Relaxed structures: Nb8AsP7

In Nb8AsP7, one P atom in 14 (site 3 of 5) was replaced by C or Bi. All runs used one cell of 32 atoms, in which the atoms and the lattice relaxed.

Nb8AsP7 (Amm2), relaxed in optPBE-vdW (VASP):
{"group": "Amm2", "cell": {"a": 3.369, "b": 6.768, "c": 23.073}, "sites": [["As", "2b", 0.5, 0, 0.0404], ["Nb", "2a", 0, 0, 0.3742], ["Nb", "2a", 0, 0, 0.8747], ["Nb", "2b", 0.5, 0, 0.2503], ["Nb", "2b", 0.5, 0, 0.7508], ["Nb", "4d", 0, 0.2405, 0.4984], ["Nb", "4e", 0.5, 0.2466, 0.6266], ["P", "2a", 0, 0, 0.1668], ["P", "2a", 0, 0, 0.6676], ["P", "2b", 0.5, 0, 0.5423], ["P", "4d", 0, 0.25, 0.2914], ["P", "4e", 0.5, 0.2491, 0.4154]]}

Nb8AsP7 (Amm2), relaxed in HSE06 (our DFT code):
{"group": "Amm2", "cell": {"a": 3.328, "b": 6.684, "c": 22.799}, "sites": [["As", "2b", 0.5, 0, 0.0405], ["Nb", "2a", 0, 0, 0.3742], ["Nb", "2a", 0, 0, 0.8748], ["Nb", "2b", 0.5, 0, 0.2503], ["Nb", "2b", 0.5, 0, 0.7507], ["Nb", "4d", 0, 0.2414, 0.4985], ["Nb", "4e", 0.5, 0.2468, 0.6264], ["P", "2a", 0, 0, 0.1668], ["P", "2a", 0, 0, 0.6675], ["P", "2b", 0.5, 0, 0.5422], ["P", "4d", 0, 0.2499, 0.7914], ["P", "4e", 0.5, 0.2491, 0.4154]]}

C substituting for P (site 3 of 5) in Nb8AsP7 (Amm2), 1 in 14, relaxed in r2SCAN (our DFT code):
32
Lattice="6.6589 0 0 0 -6.6797 0 3.3295 -3.3399 -11.4407" pbc="T T T"
Nb 6.731 -8.2 -11.411
Nb 9.917 -8.2 -11.411
Nb 6.731 -5.159 -11.411
Nb 9.917 -5.159 -11.411
As 4.994 -3.34 -10.554
C 8.324 -6.68 -10.484
As 8.324 -3.34 -10.526
P 4.994 -6.68 -10.416
Nb 8.324 -8.249 -8.655
Nb 8.324 -5.11 -8.655
Nb 4.994 -8.347 -8.556
Nb 4.994 -5.012 -8.556
P 3.292 -3.34 -7.664
P 6.696 -3.34 -7.664
P 3.333 -6.68 -7.627
P 6.656 -6.68 -7.627
Nb 1.665 -6.68 -5.721
Nb 4.994 -6.68 -5.719
Nb 4.994 -3.34 -5.746
Nb 8.324 -3.34 -5.739
P 3.328 -5.009 -4.776
P 6.66 -5.009 -4.776
P 3.328 -1.671 -4.776
P 6.66 -1.671 -4.776
Nb 3.32 -3.34 -2.873
Nb 6.668 -3.34 -2.873
Nb 3.32 -6.68 -2.848
Nb 6.668 -6.68 -2.848
P 1.665 -4.999 -1.868
P 4.994 -5.001 -1.927
P 1.665 -1.68 -1.868
P 4.994 -1.679 -1.927

C substituting for P (site 3 of 5) in Nb8AsP7 (Amm2), 1 in 14, relaxed in PBEsol (our DFT code):
32
Lattice="6.6202 0 0 0 -6.6419 0 3.3101 -3.321 -11.2776" pbc="T T T"
Nb 6.693 -8.152 -11.248
Nb 9.858 -8.152 -11.248
Nb 6.693 -5.132 -11.248
Nb 9.858 -5.132 -11.248
As 4.965 -3.321 -10.416
As 8.275 -3.321 -10.382
P 4.965 -6.642 -10.271
C 8.275 -6.642 -10.333
Nb 8.275 -8.202 -8.526
Nb 8.275 -5.082 -8.526
Nb 4.965 -8.302 -8.429
Nb 4.965 -4.982 -8.429
P 3.271 -3.321 -7.561
P 6.66 -3.321 -7.561
P 3.316 -6.642 -7.518
P 6.614 -6.642 -7.518
Nb 4.965 -3.321 -5.66
Nb 8.275 -3.321 -5.652
Nb 1.655 -6.642 -5.633
Nb 4.965 -6.642 -5.63
P 3.309 -4.98 -4.71
P 6.621 -4.98 -4.71
P 3.309 -1.662 -4.71
P 6.621 -1.662 -4.71
Nb 3.3 -6.642 -2.804
Nb 6.631 -6.642 -2.804
Nb 3.3 -3.321 -2.83
Nb 6.63 -3.321 -2.83
P 4.965 -4.972 -1.907
P 4.965 -1.67 -1.907
P 1.655 -4.97 -1.841
P 1.655 -1.672 -1.841

C substituting for P (site 3 of 5) in Nb8AsP7 (Amm2), 1 in 14, relaxed in optPBE-vdW (VASP):
32
Lattice="6.7011 0 0 0 -6.7261 0 3.3505 -3.3631 -11.4766" pbc="T T T"
Nb 6.777 -8.249 -11.447
Nb 9.976 -8.249 -11.447
Nb 6.777 -5.203 -11.447
Nb 9.976 -5.203 -11.447
As 5.026 -3.363 -10.594
As 8.376 -3.363 -10.563
C 8.376 -6.726 -10.515
P 5.026 -6.726 -10.445
Nb 8.376 -8.303 -8.681
Nb 8.376 -5.149 -8.681
Nb 5.026 -8.406 -8.579
Nb 5.026 -5.046 -8.579
P 3.355 -6.726 -7.65
P 6.697 -6.726 -7.65
P 3.311 -3.363 -7.69
P 6.74 -3.363 -7.69
Nb 5.026 -3.363 -5.763
Nb 8.376 -3.363 -5.755
Nb 1.675 -6.726 -5.736
Nb 5.026 -6.726 -5.733
P 3.349 -5.043 -4.792
P 6.702 -5.043 -4.792
P 3.349 -1.683 -4.792
P 6.702 -1.683 -4.792
Nb 3.34 -6.726 -2.856
Nb 6.711 -6.726 -2.856
Nb 3.341 -3.363 -2.883
Nb 6.711 -3.363 -2.883
P 1.675 -5.033 -1.873
P 5.026 -5.035 -1.937
P 1.675 -1.693 -1.873
P 5.026 -1.691 -1.937

C substituting for P (site 3 of 5) in Nb8AsP7 (Amm2), 1 in 14, relaxed in HSE06 (our DFT code):
32
Lattice="6.62 0 0 0 -6.6416 0 3.31 -3.3208 -11.3464" pbc="T T T"
Nb 6.691 -8.155 -11.314
Nb 9.859 -8.155 -11.314
Nb 6.691 -5.128 -11.314
Nb 9.859 -5.128 -11.314
As 4.965 -3.321 -10.47
C 8.275 -6.642 -10.396
As 8.275 -3.321 -10.44
P 4.965 -6.642 -10.33
Nb 8.275 -8.202 -8.583
Nb 8.275 -5.081 -8.583
Nb 4.965 -8.3 -8.486
Nb 4.965 -4.983 -8.486
P 3.315 -6.642 -7.566
P 6.615 -6.642 -7.566
P 3.273 -3.321 -7.603
P 6.658 -3.321 -7.603
Nb 4.965 -6.642 -5.672
Nb 8.275 -6.642 -5.676
Nb 4.965 -3.321 -5.7
Nb 8.275 -3.321 -5.692
P 3.309 -4.981 -4.738
P 6.621 -4.981 -4.738
P 3.309 -1.66 -4.738
P 6.621 -1.66 -4.738
Nb 3.3 -6.642 -2.821
Nb 6.63 -6.642 -2.821
Nb 3.301 -3.321 -2.85
Nb 6.629 -3.321 -2.85
P 1.655 -4.969 -1.851
P 4.965 -4.972 -1.912
P 1.655 -1.672 -1.851
P 4.965 -1.67 -1.912

Bi substituting for P (site 3 of 5) in Nb8AsP7 (Amm2), 1 in 14, relaxed in r2SCAN (our DFT code):
32
Lattice="6.7472 0 0 0 -6.7895 0 3.3736 -3.3947 -11.5911" pbc="T T T"
P 5.06 -6.789 -10.689
Bi 8.434 -6.789 -10.602
As 5.06 -3.395 -10.586
As 8.434 -3.395 -10.63
Nb 5.06 -8.439 -8.643
Nb 5.06 -5.14 -8.643
Nb 8.434 -8.566 -8.523
Nb 8.434 -5.013 -8.523
P 3.37 -6.789 -7.677
P 6.751 -6.789 -7.677
P 3.417 -3.395 -7.667
P 6.704 -3.395 -7.667
Nb 1.687 -6.789 -5.764
Nb 5.06 -6.789 -5.769
Nb 1.687 -3.395 -5.761
Nb 5.06 -3.395 -5.756
P 3.376 -5.093 -4.834
P 6.745 -5.093 -4.834
P 3.376 -1.697 -4.834
P 6.745 -1.697 -4.834
Nb 3.383 -6.789 -2.939
Nb 6.737 -6.789 -2.939
Nb 3.385 -3.395 -2.931
Nb 6.736 -3.395 -2.931
P 1.687 -5.095 -2.039
P 5.06 -5.097 -1.969
P 1.687 -1.695 -2.039
P 5.06 -1.693 -1.969
Nb 0.087 -5.14 -0.116
Nb 3.287 -5.14 -0.116
Nb 0.087 -1.649 -0.116
Nb 3.287 -1.649 -0.116

Bi substituting for P (site 3 of 5) in Nb8AsP7 (Amm2), 1 in 14, relaxed in PBEsol (our DFT code):
32
Lattice="6.7028 0 0 0 -6.7521 0 3.3514 -3.3761 -11.4311" pbc="T T T"
P 5.027 -6.752 -10.542
Bi 8.379 -6.752 -10.461
As 8.379 -3.376 -10.487
As 5.027 -3.376 -10.434
Nb 5.027 -8.389 -8.52
Nb 5.027 -5.115 -8.52
Nb 8.379 -8.52 -8.402
Nb 8.379 -4.984 -8.402
P 3.343 -6.752 -7.574
P 6.711 -6.752 -7.574
P 3.396 -3.376 -7.565
P 6.658 -3.376 -7.565
Nb 1.676 -6.752 -5.68
Nb 5.027 -6.752 -5.687
Nb 1.676 -3.376 -5.677
Nb 5.027 -3.376 -5.673
P 3.354 -5.065 -4.771
P 6.7 -5.065 -4.771
P 3.354 -1.687 -4.771
P 6.7 -1.687 -4.771
Nb 3.362 -6.752 -2.896
Nb 6.692 -6.752 -2.896
Nb 3.364 -3.376 -2.887
Nb 6.69 -3.376 -2.887
P 1.676 -5.067 -2.02
P 1.676 -1.685 -2.02
P 5.027 -5.069 -1.944
P 5.027 -1.683 -1.944
Nb 0.088 -5.113 -0.111
Nb 3.264 -5.113 -0.111
Nb 0.088 -1.639 -0.111
Nb 3.264 -1.639 -0.111

Bi substituting for P (site 3 of 5) in Nb8AsP7 (Amm2), 1 in 14, relaxed in optPBE-vdW (VASP):
32
Lattice="6.7914 0 0 0 -6.8352 0 3.3957 -3.4176 -11.638" pbc="T T T"
P 5.094 -6.835 -10.734
As 8.489 -3.418 -10.675
Bi 8.489 -6.835 -10.643
As 5.094 -3.418 -10.625
Nb 5.094 -8.491 -8.674
Nb 5.094 -5.179 -8.674
Nb 8.489 -8.625 -8.55
Nb 8.489 -5.045 -8.55
P 3.39 -6.835 -7.707
P 6.797 -6.835 -7.707
P 3.442 -3.418 -7.699
P 6.745 -3.418 -7.699
Nb 1.698 -6.835 -5.784
Nb 5.094 -6.835 -5.791
Nb 1.698 -3.418 -5.782
Nb 5.094 -3.418 -5.777
P 3.399 -5.127 -4.854
P 6.789 -5.127 -4.854
P 3.399 -1.708 -4.854
P 6.789 -1.708 -4.854
Nb 3.407 -6.835 -2.951
Nb 6.78 -6.835 -2.951
Nb 3.408 -3.418 -2.943
Nb 6.779 -3.418 -2.943
P 1.698 -5.129 -2.053
P 1.698 -1.706 -2.053
P 5.094 -5.131 -1.978
P 5.094 -1.704 -1.978
Nb 0.09 -5.174 -0.12
Nb 3.306 -5.174 -0.12
Nb 0.09 -1.661 -0.12
Nb 3.306 -1.661 -0.12

Bi substituting for P (site 3 of 5) in Nb8AsP7 (Amm2), 1 in 14, relaxed in HSE06 (our DFT code):
32
Lattice="6.7092 0 0 0 -6.7536 0 3.3546 -3.3768 -11.4807" pbc="T T T"
P 5.032 -6.754 -10.587
Bi 8.387 -6.754 -10.505
As 5.032 -3.377 -10.486
As 8.387 -3.377 -10.532
Nb 5.032 -8.396 -8.561
Nb 5.032 -5.111 -8.561
Nb 8.387 -8.519 -8.445
Nb 8.387 -4.988 -8.445
P 3.349 -6.754 -7.605
P 6.715 -6.754 -7.605
P 3.397 -3.377 -7.596
P 6.667 -3.377 -7.596
Nb 1.677 -6.754 -5.707
Nb 5.032 -6.754 -5.713
Nb 1.677 -3.377 -5.705
Nb 5.032 -3.377 -5.7
P 3.357 -5.066 -4.788
P 6.707 -5.066 -4.788
P 3.357 -1.688 -4.788
P 6.707 -1.688 -4.788
Nb 3.364 -6.754 -2.91
Nb 6.7 -6.754 -2.91
Nb 3.365 -3.377 -2.901
Nb 6.699 -3.377 -2.901
P 1.677 -5.068 -2.021
P 5.032 -5.071 -1.951
P 1.677 -1.685 -2.021
P 5.032 -1.683 -1.951
Nb 0.085 -5.112 -0.111
Nb 3.269 -5.112 -0.111
Nb 0.085 -1.642 -0.111
Nb 3.269 -1.642 -0.111
